Relaxed structures: As2Te3

In As2Te3, one As atom in 14 was replaced by Br, Ag or Cd. All runs used one cell of 35 atoms, in which the atoms and the lattice relaxed.

Br substituting for As in As2Te3 (R-3m), 1 in 14, relaxed in r2SCAN+D3(BJ) (VASP):
{"group": "R3", "cell": {"a": 10.827, "c": 29.509}, "sites": [["As", "3a", 0, 0, 0.9648], ["As", "9b", 0.0242, 0.2483, 0.6331], ["As", "9b", 0.0565, 0.2351, 0.8476], ["As", "9b", 0.1414, 0.7111, 0.9712], ["As", "9b", 0.1502, 0.7073, 0.1763], ["Br", "3a", 0, 0, 0.1365], ["Te", "3a", 0, 0, 0.3555], ["Te", "3a", 0, 0, 0.5703], ["Te", "3a", 0, 0, 0.794], ["Te", "9b", 0.0422, 0.234, 0.4582], ["Te", "9b", 0.0462, 0.2325, 0.241], ["Te", "9b", 0.0512, 0.2391, 0.0215], ["Te", "9b", 0.0995, 0.7271, 0.782], ["Te", "9b", 0.145, 0.7197, 0.3555], ["Te", "9b", 0.1457, 0.7145, 0.5733]]}

Br substituting for As in As2Te3 (R-3m), 1 in 14, relaxed in rev-vdW-DF2 (VASP):
{"group": "R3", "cell": {"a": 10.963, "c": 28.41}, "sites": [["As", "3a", 0, 0, 0.5407], ["As", "9b", 0.0391, 0.2496, 0.205], ["As", "9b", 0.0489, 0.2355, 0.413], ["As", "9b", 0.1402, 0.7111, 0.5439], ["As", "9b", 0.1451, 0.7083, 0.745], ["Br", "3a", 0, 0, 0.7283], ["Te", "3a", 0, 0, 0.1437], ["Te", "3a", 0, 0, 0.3585], ["Te", "3a", 0, 0, 0.9319], ["Te", "9b", 0.0414, 0.2346, 0.0233], ["Te", "9b", 0.0486, 0.2407, 0.8125], ["Te", "9b", 0.0493, 0.237, 0.5978], ["Te", "9b", 0.1111, 0.7218, 0.3482], ["Te", "9b", 0.1448, 0.7149, 0.1441], ["Te", "9b", 0.1452, 0.7171, 0.9329]]}

Ag substituting for As in As2Te3 (R-3m), 1 in 14, relaxed in r2SCAN+D3(BJ) (VASP):
{"group": "R3", "cell": {"a": 10.673, "c": 29.472}, "sites": [["Ag", "3a", 0, 0, 0.1111], ["As", "3a", 0, 0, 0.3185], ["As", "9b", 0.0418, 0.8071, 0.7807], ["As", "9b", 0.0508, 0.8121, 0.9844], ["As", "9b", 0.1367, 0.4356, 0.319], ["As", "9b", 0.152, 0.4297, 0.1085], ["Te", "3a", 0, 0, 0.4958], ["Te", "3a", 0, 0, 0.7122], ["Te", "3a", 0, 0, 0.9304], ["Te", "9b", 0.0461, 0.8084, 0.381], ["Te", "9b", 0.0487, 0.8015, 0.1639], ["Te", "9b", 0.0495, 0.8107, 0.5969], ["Te", "9b", 0.1396, 0.4283, 0.4989], ["Te", "9b", 0.1436, 0.4295, 0.9305], ["Te", "9b", 0.1444, 0.4299, 0.7134]]}

Ag substituting for As in As2Te3 (R-3m), 1 in 14, relaxed in rev-vdW-DF2 (VASP):
{"group": "R3", "cell": {"a": 10.8, "c": 28.852}, "sites": [["Ag", "3a", 0, 0, 0.889], ["As", "3a", 0, 0, 0.6832], ["As", "9b", 0.0416, 0.2355, 0.3496], ["As", "9b", 0.0513, 0.2376, 0.5549], ["As", "9b", 0.141, 0.7112, 0.8868], ["As", "9b", 0.1433, 0.7152, 0.6831], ["Te", "3a", 0, 0, 0.0727], ["Te", "3a", 0, 0, 0.2867], ["Te", "3a", 0, 0, 0.4991], ["Te", "9b", 0.0461, 0.2384, 0.165], ["Te", "9b", 0.0471, 0.2366, 0.9523], ["Te", "9b", 0.0481, 0.2378, 0.7394], ["Te", "9b", 0.1393, 0.7148, 0.4997], ["Te", "9b", 0.1423, 0.7138, 0.2858], ["Te", "9b", 0.1429, 0.7152, 0.0731]]}

Cd substituting for As in As2Te3 (R-3m), 1 in 14, relaxed in r2SCAN+D3(BJ) (VASP):
{"group": "R3", "cell": {"a": 10.709, "c": 29.794}, "sites": [["As", "3a", 0, 0, 0.5389], ["As", "9b", 0.0372, 0.2287, 0.2061], ["As", "9b", 0.0577, 0.2357, 0.417], ["As", "9b", 0.1406, 0.7046, 0.7426], ["As", "9b", 0.1498, 0.7205, 0.5379], ["Cd", "3a", 0, 0, 0.744], ["Te", "3a", 0, 0, 0.1453], ["Te", "3a", 0, 0, 0.3634], ["Te", "3a", 0, 0, 0.9248], ["Te", "9b", 0.0432, 0.2375, 0.0257], ["Te", "9b", 0.0468, 0.2366, 0.5924], ["Te", "9b", 0.0483, 0.2383, 0.8117], ["Te", "9b", 0.1295, 0.716, 0.3596], ["Te", "9b", 0.142, 0.7129, 0.1425], ["Te", "9b", 0.1457, 0.7174, 0.9258]]}

Cd substituting for As in As2Te3 (R-3m), 1 in 14, relaxed in rev-vdW-DF2 (VASP):
{"group": "R3", "cell": {"a": 10.815, "c": 29.198}, "sites": [["As", "3a", 0, 0, 0.5405], ["As", "9b", 0.0424, 0.2343, 0.2066], ["As", "9b", 0.0516, 0.2365, 0.4135], ["As", "9b", 0.1404, 0.7085, 0.7442], ["As", "9b", 0.1445, 0.7155, 0.5399], ["Cd", "3a", 0, 0, 0.7424], ["Te", "3a", 0, 0, 0.144], ["Te", "3a", 0, 0, 0.3585], ["Te", "3a", 0, 0, 0.9287], ["Te", "9b", 0.0446, 0.2377, 0.0236], ["Te", "9b", 0.0468, 0.2369, 0.5957], ["Te", "9b", 0.0484, 0.2387, 0.8108], ["Te", "9b", 0.1321, 0.7167, 0.3565], ["Te", "9b", 0.1419, 0.7124, 0.1429], ["Te", "9b", 0.1463, 0.7179, 0.9285]]}
